Relaxed structures from a DFT study of interstitial Zn in MoS2 (P63/mmc)

They can include metastable forms and reference structures, such as a clean host or a free molecule. Learned potentials proposed many of the starting structures, and made any amorphous part.

A periodic cell (Mo38S76Zn, charge +1, atomic moments summing to 0.8 μB), relaxed in r2SCAN+rVV10:
115
Lattice="-11.1062 -8.2442 0 1.5866 -13.7404 0 -3.1732 -5.4962 12.4361" pbc="T T T"
Zn -3.238 -5.53 0.004
S -7.928 -21.052 1.581
S -9.528 -18.308 1.582
S -6.355 -18.303 1.588
S -7.941 -15.558 1.584
S -4.768 -15.56 1.589
S -1.585 -15.567 1.594
S -9.516 -12.81 1.588
S -6.348 -12.815 1.579
S -3.174 -12.823 1.584
S 0.001 -12.82 1.581
S -11.099 -10.064 1.587
S -7.927 -10.062 1.583
S -4.758 -10.073 1.589
S -1.589 -10.076 1.588
S -6.342 -7.314 1.596
S -3.168 -7.324 1.624
S -0.005 -7.316 1.595
S -4.762 -4.563 1.621
S -1.583 -4.569 1.615
Mo -9.52 -20.141 3.135
Mo -6.346 -20.134 3.144
Mo -7.941 -17.392 3.139
Mo -9.522 -14.641 3.145
Mo -6.351 -14.641 3.139
Mo -3.176 -14.65 3.144
Mo 0.005 -14.648 3.143
Mo -7.928 -11.895 3.138
Mo -4.762 -11.903 3.139
Mo -1.584 -11.905 3.139
Mo -0.005 -9.152 3.144
Mo -9.515 -9.143 3.138
Mo -6.342 -9.149 3.145
Mo -4.783 -17.381 3.163
Mo -11.088 -11.886 3.159
Mo -3.173 -9.176 3.164
Mo -4.767 -6.404 3.175
Mo -1.577 -6.403 3.175
Mo -3.17 -3.644 3.173
S -7.935 -21.054 4.694
S -9.523 -18.313 4.695
S -6.363 -18.305 4.706
S -3.186 -18.302 4.719
S -11.096 -15.57 4.711
S -7.936 -15.561 4.696
S -4.771 -15.553 4.705
S -1.585 -15.549 4.71
S -9.509 -12.811 4.704
S -6.348 -12.814 4.696
S -3.174 -12.818 4.695
S 0.004 -12.816 4.695
S -11.096 -10.056 4.704
S -7.932 -10.064 4.694
S -4.764 -10.081 4.705
S -1.584 -10.083 4.706
S -6.359 -7.322 4.71
S -3.174 -7.333 4.719
S -1.574 -4.562 4.72
S -11.103 -22.907 7.743
S -9.516 -20.155 7.743
S -6.349 -20.142 7.734
S -11.105 -17.415 7.744
S -7.936 -17.408 7.744
S -4.759 -17.406 7.744
S -1.586 -17.409 7.743
S -12.695 -14.664 7.743
S -9.53 -14.674 7.732
S -6.347 -14.675 7.729
S -3.163 -14.671 7.735
S -11.119 -11.917 7.731
S -7.945 -11.922 7.719
S -4.746 -11.922 7.72
S -1.571 -11.92 7.734
S -9.529 -9.157 7.727
S -6.344 -9.15 7.719
S -3.161 -9.162 7.729
S -4.757 -6.404 7.734
Mo -9.517 -23.828 9.293
Mo -11.098 -21.077 9.3
Mo -7.928 -21.072 9.294
Mo -12.693 -18.334 9.295
Mo -9.519 -18.327 9.303
Mo -6.348 -18.32 9.3
Mo -3.172 -18.321 9.3
Mo -11.111 -15.586 9.299
Mo -7.938 -15.576 9.294
Mo -4.757 -15.575 9.295
Mo -1.582 -15.583 9.3
Mo -12.698 -12.832 9.299
Mo -9.543 -12.845 9.274
Mo -6.345 -12.839 9.264
Mo -3.153 -12.843 9.278
Mo -7.94 -10.077 9.262
Mo -4.752 -10.08 9.266
Mo -6.347 -7.311 9.277
Mo -3.178 -7.335 9.294
S -7.927 -22.908 10.841
S -9.529 -14.665 10.849
S -6.347 -14.656 10.843
S -11.111 -11.919 10.849
S -7.939 -11.916 10.812
S -4.755 -11.913 10.823
S -6.343 -9.162 10.82
S -3.176 -9.169 10.844
S -4.761 -6.412 10.85
S -11.098 -22.911 10.855
S -12.685 -20.165 10.851
S -9.512 -20.16 10.857
S -6.343 -20.149 10.851
S -11.111 -17.416 10.857
S -7.934 -17.403 10.857
S -4.758 -17.402 10.855
S -1.585 -17.41 10.86
S -12.699 -14.666 10.854
S -3.165 -14.664 10.851

A periodic cell (Mo18S36Zn, charge +2), relaxed in HSE06:
55
Lattice="9.5196 0 0 4.7598 8.2442 0 0 0 12.4361" pbc="T T T"
Zn 14.264 8.234 0.001
S 4.761 0.92 1.62
S 3.171 3.671 1.62
S 6.351 3.672 1.619
S 9.521 3.667 1.635
S 7.931 6.418 1.634
S 11.11 6.419 1.633
S 1.564 0.91 1.655
S 7.951 0.92 1.653
S 4.765 6.427 1.655
Mo 3.18 1.838 3.147
Mo 6.331 1.838 3.151
Mo 9.516 1.845 3.192
Mo 4.755 4.566 3.152
Mo 7.929 4.581 3.164
Mo 11.107 4.581 3.163
Mo 6.352 7.322 3.191
Mo 9.518 7.333 3.161
Mo 12.682 7.325 3.186
S 1.604 0.929 4.705
S 4.759 0.931 4.691
S 7.916 0.927 4.707
S 3.182 3.661 4.692
S 6.34 3.663 4.694
S 9.522 3.682 4.708
S 4.758 6.396 4.706
S 7.945 6.411 4.706
S 11.099 6.412 4.705
S 3.181 1.833 7.725
S 6.335 1.834 7.722
S 9.521 1.847 7.723
S 4.758 4.565 7.722
S 7.94 4.581 7.736
S 11.097 4.582 7.737
S 6.363 7.317 7.723
S 9.52 7.314 7.737
S 12.676 7.315 7.725
Mo 1.598 0.92 9.244
Mo 7.926 0.923 9.239
Mo 4.765 6.399 9.239
Mo 4.763 0.912 9.267
Mo 3.172 3.664 9.267
Mo 6.351 3.664 9.264
Mo 9.524 3.676 9.278
Mo 7.948 6.407 9.278
Mo 11.097 6.405 9.282
S 3.17 1.827 10.796
S 6.348 1.828 10.795
S 9.517 1.813 10.775
S 4.759 4.576 10.794
S 7.927 4.572 10.811
S 11.107 4.573 10.809
S 6.331 7.329 10.776
S 9.518 7.325 10.809
S 12.711 7.335 10.772

A periodic cell (Mo18S36Zn, charge +1, net moment 1 μB), relaxed in HSE06:
55
Lattice="9.5196 0 0 4.7598 8.2442 0 0 0 12.4361" pbc="T T T"
S 4.762 0.923 1.635
S 3.178 3.669 1.636
S 6.343 3.667 1.637
S 9.519 3.668 1.641
S 7.931 6.416 1.641
S 11.106 6.416 1.642
S 1.585 0.919 1.659
S 7.938 0.918 1.657
S 4.76 6.423 1.654
Mo 3.186 1.841 3.177
Mo 6.333 1.839 3.181
Mo 9.518 1.841 3.19
Mo 4.757 4.571 3.183
Mo 7.926 4.579 3.172
Mo 11.106 4.577 3.171
Mo 6.35 7.327 3.19
Mo 9.514 7.333 3.171
Mo 12.684 7.327 3.19
S 1.599 0.927 4.714
S 4.761 0.92 4.712
S 7.925 0.925 4.716
S 3.177 3.668 4.713
S 6.341 3.666 4.712
S 9.52 3.677 4.71
S 4.76 6.408 4.717
S 7.941 6.41 4.711
S 11.097 6.41 4.71
S 3.183 1.835 7.72
S 6.338 1.834 7.718
S 9.519 1.836 7.712
S 4.759 4.568 7.719
S 7.938 4.579 7.718
S 11.102 4.576 7.717
S 6.354 7.319 7.713
S 9.518 7.324 7.718
S 12.681 7.318 7.715
Mo 1.595 0.918 9.239
Mo 7.929 0.918 9.239
Mo 9.522 3.673 9.246
Mo 4.762 6.404 9.239
Mo 7.946 6.406 9.249
Mo 4.765 0.911 9.258
Mo 3.173 3.668 9.259
Mo 6.353 3.666 9.258
Mo 11.093 6.403 9.252
S 3.173 1.828 10.788
S 6.348 1.829 10.788
S 9.52 1.822 10.776
S 4.761 4.577 10.789
S 7.936 4.577 10.793
S 11.101 4.575 10.793
S 6.341 7.327 10.773
S 9.516 7.321 10.794
S 12.694 7.326 10.769
Zn 14.27 8.238 12.434

A periodic cell (Mo18S36Zn), relaxed in HSE06:
55
Lattice="9.5196 0 0 4.7598 8.2442 0 0 0 12.4361" pbc="T T T"
Zn 14.27 8.238 -0.001
S 4.763 0.927 1.643
S 3.185 3.667 1.645
S 6.333 3.662 1.648
S 9.518 3.669 1.639
S 4.756 6.415 1.649
S 7.93 6.414 1.641
S 11.103 6.414 1.643
S 1.601 0.927 1.658
S 7.927 0.92 1.655
Mo 3.192 1.844 3.2
Mo 6.334 1.84 3.204
Mo 9.52 1.838 3.188
Mo 4.759 4.575 3.209
Mo 7.925 4.577 3.175
Mo 11.108 4.572 3.174
Mo 6.349 7.331 3.188
Mo 9.511 7.335 3.176
Mo 12.686 7.33 3.192
S 1.593 0.925 4.722
S 4.762 0.91 4.729
S 7.933 0.923 4.725
S 3.172 3.672 4.731
S 6.343 3.667 4.728
S 9.518 3.674 4.711
S 4.762 6.419 4.726
S 7.938 6.409 4.714
S 11.094 6.407 4.713
S 3.185 1.838 7.716
S 6.342 1.836 7.715
S 9.518 1.825 7.703
S 4.761 4.571 7.719
S 7.937 4.577 7.702
S 11.106 4.571 7.698
S 6.345 7.321 7.704
S 9.517 7.334 7.7
S 12.687 7.32 7.707
Mo 1.593 0.914 9.238
Mo 7.93 0.913 9.241
Mo 9.52 3.669 9.221
Mo 4.759 6.406 9.241
Mo 7.944 6.404 9.226
Mo 11.087 6.4 9.229
Mo 4.768 0.909 9.253
Mo 3.171 3.673 9.255
Mo 6.354 3.667 9.255
S 3.176 1.831 10.786
S 6.349 1.831 10.789
S 9.525 1.827 10.781
S 4.761 4.576 10.79
S 7.946 4.582 10.781
S 11.093 4.578 10.784
S 6.352 7.326 10.774
S 9.515 7.317 10.786
S 12.676 7.317 10.77

A periodic cell (Mo18S36Zn, charge +2), relaxed in DD-RSH-CAM:
55
Lattice="9.5196 0 0 4.7598 8.2442 0 0 0 12.4361" pbc="T T T"
Zn 14.264 8.234 0.001
S 4.762 0.92 1.621
S 3.172 3.671 1.62
S 6.352 3.672 1.619
S 9.521 3.667 1.636
S 7.932 6.419 1.635
S 11.11 6.419 1.633
S 1.564 0.911 1.655
S 7.951 0.921 1.654
S 4.765 6.427 1.655
Mo 3.18 1.838 3.147
Mo 6.331 1.838 3.151
Mo 9.516 1.845 3.192
Mo 4.755 4.566 3.152
Mo 7.929 4.58 3.164
Mo 11.107 4.581 3.163
Mo 6.352 7.322 3.191
Mo 9.517 7.333 3.161
Mo 12.682 7.325 3.186
S 1.604 0.929 4.705
S 4.759 0.931 4.691
S 7.916 0.927 4.706
S 3.182 3.661 4.691
S 6.34 3.663 4.693
S 9.522 3.682 4.707
S 4.758 6.396 4.706
S 7.945 6.411 4.706
S 11.099 6.413 4.704
S 3.181 1.833 7.725
S 6.334 1.834 7.723
S 9.521 1.847 7.724
S 4.757 4.565 7.723
S 7.94 4.581 7.736
S 11.096 4.582 7.738
S 6.363 7.317 7.724
S 9.519 7.314 7.737
S 12.676 7.315 7.726
Mo 1.598 0.92 9.244
Mo 7.926 0.923 9.239
Mo 4.765 6.4 9.239
Mo 4.763 0.912 9.267
Mo 3.172 3.664 9.267
Mo 6.351 3.665 9.264
Mo 9.524 3.677 9.278
Mo 7.948 6.407 9.278
Mo 11.097 6.405 9.282
S 3.17 1.827 10.795
S 6.348 1.828 10.794
S 9.517 1.813 10.774
S 4.759 4.576 10.794
S 7.927 4.572 10.81
S 11.107 4.573 10.809
S 6.331 7.328 10.776
S 9.518 7.325 10.808
S 12.711 7.335 10.771

A periodic cell (Mo18S36Zn, charge +1, net moment 1 μB), relaxed in DD-RSH-CAM:
55
Lattice="9.5196 0 0 4.7598 8.2442 0 0 0 12.4361" pbc="T T T"
S 4.763 0.923 1.636
S 3.179 3.669 1.637
S 6.343 3.668 1.638
S 9.519 3.668 1.641
S 7.931 6.416 1.642
S 11.107 6.417 1.642
S 1.585 0.919 1.659
S 7.938 0.919 1.658
S 4.76 6.423 1.655
Mo 3.185 1.841 3.177
Mo 6.332 1.839 3.181
Mo 9.518 1.841 3.19
Mo 4.757 4.571 3.183
Mo 7.926 4.579 3.172
Mo 11.106 4.577 3.171
Mo 6.35 7.327 3.19
Mo 9.514 7.333 3.171
Mo 12.684 7.327 3.19
S 1.599 0.927 4.714
S 4.761 0.92 4.711
S 7.925 0.925 4.716
S 3.177 3.668 4.712
S 6.342 3.666 4.712
S 9.52 3.677 4.71
S 4.76 6.408 4.716
S 7.941 6.411 4.711
S 11.097 6.41 4.709
S 3.182 1.835 7.72
S 6.338 1.834 7.718
S 9.519 1.836 7.713
S 4.759 4.567 7.72
S 7.937 4.579 7.718
S 11.102 4.576 7.717
S 6.354 7.319 7.713
S 9.517 7.324 7.718
S 12.681 7.317 7.716
Mo 1.596 0.918 9.239
Mo 7.929 0.918 9.239
Mo 9.522 3.673 9.246
Mo 4.762 6.404 9.239
Mo 7.946 6.406 9.249
Mo 4.765 0.911 9.258
Mo 3.173 3.668 9.259
Mo 6.353 3.666 9.258
Mo 11.093 6.403 9.252
S 3.173 1.828 10.787
S 6.348 1.828 10.788
S 9.52 1.821 10.775
S 4.76 4.576 10.788
S 7.936 4.577 10.792
S 11.1 4.574 10.793
S 6.341 7.327 10.772
S 9.516 7.321 10.794
S 12.694 7.326 10.769
Zn 14.27 8.238 12.434

A periodic cell (Mo18S36Zn), relaxed in DD-RSH-CAM:
55
Lattice="9.5196 0 0 4.7598 8.2442 0 0 0 12.4361" pbc="T T T"
S 9.518 3.669 1.648
S 7.931 6.414 1.65
S 1.602 0.927 1.667
S 4.765 0.929 1.651
S 7.928 0.92 1.664
S 3.188 3.667 1.652
S 6.333 3.663 1.656
S 4.756 6.417 1.657
S 11.103 6.414 1.652
Mo 3.19 1.843 3.203
Mo 6.334 1.84 3.208
Mo 9.518 1.837 3.192
Mo 4.759 4.575 3.212
Mo 7.924 4.575 3.179
Mo 11.107 4.57 3.179
Mo 6.348 7.33 3.192
Mo 9.509 7.335 3.181
Mo 12.685 7.329 3.196
S 1.594 0.925 4.723
S 4.763 0.912 4.729
S 7.934 0.924 4.728
S 3.174 3.673 4.731
S 6.342 3.667 4.729
S 9.519 3.674 4.712
S 4.763 6.419 4.728
S 7.938 6.409 4.715
S 11.094 6.407 4.713
S 3.185 1.837 7.716
S 6.341 1.836 7.714
S 9.517 1.825 7.701
S 4.76 4.57 7.718
S 7.937 4.577 7.701
S 11.104 4.571 7.698
S 6.345 7.321 7.702
S 9.516 7.333 7.7
S 12.686 7.319 7.706
Mo 1.594 0.915 9.233
Mo 4.77 0.91 9.248
Mo 7.931 0.914 9.237
Mo 6.356 3.669 9.25
Mo 9.52 3.669 9.218
Mo 4.761 6.407 9.238
Mo 7.945 6.405 9.222
Mo 11.088 6.401 9.226
Mo 3.172 3.674 9.251
S 3.176 1.83 10.777
S 6.348 1.831 10.78
S 9.524 1.826 10.773
S 4.761 4.575 10.781
S 7.946 4.582 10.774
S 11.092 4.577 10.777
S 6.351 7.325 10.766
S 9.514 7.316 10.779
S 12.677 7.317 10.761
Zn 14.273 8.239 12.434
